Relaxed structures: ScHfZn2

Films of ScHfZn2 with (110) faces were cut to different thicknesses. Each has the bulk's composition, and bare surfaces. The in-plane lattice was held at the bulk's, and all atoms relaxed.

The (110) surface of ScHfZn2 (P4/mmm), 4.6 Å film, relaxed in r2SCAN:
8
Lattice="6.7178 0 0 0 4.6297 0 0 0 15.2986" pbc="T T F"
Sc 0 2.315 6.185
Hf 3.359 2.315 6.611
Zn 1.516 0 6.66
Zn 5.202 0 6.66
Zn 1.516 2.315 8.638
Zn 5.202 2.315 8.638
Hf 3.359 0 8.688
Sc 0 0 9.114

The (110) surface of ScHfZn2 (P4/mmm), 4.6 Å film, relaxed in PBEsol:
8
Lattice="6.6537 0 0 0 4.5974 0 0 0 15.2986" pbc="T T F"
Sc 0 2.299 6.191
Hf 3.327 2.299 6.623
Zn 1.488 0 6.67
Zn 5.166 0 6.67
Zn 1.488 2.299 8.629
Zn 5.166 2.299 8.629
Hf 3.327 0 8.676
Sc 0 0 9.108

The (110) surface of ScHfZn2 (P4/mmm), 6.9 Å film, relaxed in r2SCAN:
12
Lattice="6.7178 0 0 0 4.6297 0 0 0 17.5972" pbc="T T F"
Sc 0 2.315 6.298
Zn 1.72 0 6.502
Zn 4.998 0 6.502
Hf 3.359 2.315 6.703
Sc 0 0 8.799
Hf 3.359 0 8.799
Zn 1.509 2.315 8.799
Zn 5.208 2.315 8.799
Hf 3.359 2.315 10.895
Zn 1.72 0 11.095
Zn 4.998 0 11.095
Sc 0 2.315 11.299

The (110) surface of ScHfZn2 (P4/mmm), 6.9 Å film, relaxed in PBEsol:
12
Lattice="6.6537 0 0 0 4.5974 0 0 0 17.5972" pbc="T T F"
Sc 0 2.299 6.334
Zn 1.686 0 6.515
Zn 4.968 0 6.515
Hf 3.327 2.299 6.736
Sc 0 0 8.799
Hf 3.327 0 8.799
Zn 1.483 2.299 8.799
Zn 5.17 2.299 8.799
Hf 3.327 2.299 10.861
Zn 1.686 0 11.082
Zn 4.968 0 11.082
Sc 0 2.299 11.263

The (110) surface of ScHfZn2 (P4/mmm), 9.2 Å film, relaxed in r2SCAN:
16
Lattice="6.7178 0 0 0 4.6297 0 0 0 19.8958" pbc="T T F"
Sc 0 2.315 6.267
Zn 1.867 0 6.483
Zn 4.851 0 6.483
Hf 3.359 2.315 6.784
Sc 0 0 8.617
Zn 1.48 2.315 8.848
Zn 5.238 2.315 8.848
Hf 3.359 0 8.935
Zn 1.48 0 11.047
Zn 5.238 0 11.047
Hf 3.359 2.315 10.961
Sc 0 2.315 11.279
Hf 3.359 0 13.112
Zn 1.867 2.315 13.412
Zn 4.851 2.315 13.412
Sc 0 0 13.629

The (110) surface of ScHfZn2 (P4/mmm), 9.2 Å film, relaxed in PBEsol:
16
Lattice="6.6537 0 0 0 4.5974 0 0 0 19.8958" pbc="T T F"
Sc 0 2.299 6.31
Zn 1.838 0 6.504
Zn 4.815 0 6.504
Hf 3.327 2.299 6.824
Sc 0 0 8.617
Hf 3.327 0 8.942
Zn 1.456 2.299 8.866
Zn 5.198 2.299 8.866
Zn 1.456 0 11.03
Zn 5.198 0 11.03
Hf 3.327 2.299 10.954
Sc 0 2.299 11.279
Hf 3.327 0 13.072
Zn 1.838 2.299 13.392
Zn 4.815 2.299 13.392
Sc 0 0 13.586
